Relaxed structures: ZrSnSe2Te2

In ZrSnSe2Te2, every Sn atom was replaced by Mo or Hf. Each began in the structure of ZrSnSe2Te2, and the atoms and the lattice relaxed within its symmetry.

ZrSnSe2Te2 (P2/m), relaxed in r2SCAN+rVV10 (our DFT code):
{"group": "P2/m", "cell": {"a": 6.575, "b": 3.87, "c": 7.03, "beta": 94.27}, "sites": [["Se", "2n", 0.2288, 0.5, 0.1758], ["Sn", "1f", 0, 0.5, 0.5], ["Te", "2m", 0.2765, 0, 0.688], ["Zr", "1a", 0, 0, 0]]}

ZrSnSe2Te2 (P2/m), relaxed in rev-vdW-DF2 (CP2K):
{"group": "P2/m", "cell": {"a": 6.423, "b": 3.877, "c": 7.23, "beta": 92.18}, "sites": [["Se", "2n", 0.2351, 0.5, 0.164], ["Sn", "1f", 0, 0.5, 0.5], ["Te", "2m", 0.2894, 0, 0.6918], ["Zr", "1a", 0, 0, 0]]}

ZrMoSe2Te2 (P2/m), spin-polarized, unstable to distortion according to a learned potential, relaxed in rVV10 (our DFT code):
{"group": "P2/m", "cell": {"a": 6.356, "b": 3.692, "c": 6.618, "beta": 93.24}, "sites": [["Mo", "1e", 0.5, 0.5, 0], ["Se", "2n", 0.1858, 0.5, 0.2477], ["Te", "2m", 0.3301, 0, 0.7168], ["Zr", "1a", 0, 0, 0]]}

ZrHfSe2Te2 (P2/m), relaxed in r2SCAN+rVV10 (our DFT code):
{"group": "P2/m", "cell": {"a": 6.587, "b": 3.874, "c": 6.694, "beta": 93.01}, "sites": [["Hf", "1f", 0, 0.5, 0.5], ["Se", "2n", 0.2282, 0.5, 0.1817], ["Te", "2m", 0.2773, 0, 0.678], ["Zr", "1a", 0, 0, 0]]}

ZrHfSe2Te2 (P2/m), relaxed in rev-vdW-DF2 (CP2K):
{"group": "P2/m", "cell": {"a": 6.602, "b": 3.862, "c": 6.666, "beta": 93.11}, "sites": [["Hf", "1f", 0, 0.5, 0.5], ["Se", "2n", 0.232, 0.5, 0.1825], ["Te", "2m", 0.2812, 0, 0.6794], ["Zr", "1a", 0, 0, 0]]}
